Relaxed structures: PtPdNi4

In PtPdNi4, every Ni atom was replaced by Si, Mn or Co. Each began in the structure of PtPdNi4, and the atoms and the lattice relaxed within its symmetry.

PtPdSi4 (R-3m), held on the lattice of PtPdNi4, relaxed in PBE (Quantum ESPRESSO):
{"group": "R-3m", "cell": {"a": 4.357, "c": 14.743}, "sites": [["Pd", "3a", 0, 0, 0], ["Pt", "3b", 0, 0, 0.5], ["Si", "6c", 0, 0, 0.1758], ["Si", "6c", 0, 0, 0.333]]}
